Relaxed structures: HfSnSi2O8

In HfSnSi2O8, a fraction x of the Hf atoms was replaced by Zr. Every composition used one cell of 24 atoms with 2 of these sites, and the atoms and the lattice relaxed.

ZrSnSi2O8 (I-4m2), relaxed in PBE (VASP):
{"group": "I-4m2", "cell": {"a": 6.64, "c": 6.064}, "sites": [["O", "8i", 0, 0.1845, 0.3196], ["O", "8i", 0, 0.3167, 0.9327], ["Si", "2b", 0, 0, 0.5], ["Si", "2d", 0, 0.5, 0.75], ["Sn", "2a", 0, 0, 0], ["Zr", "2c", 0, 0.5, 0.25]]}
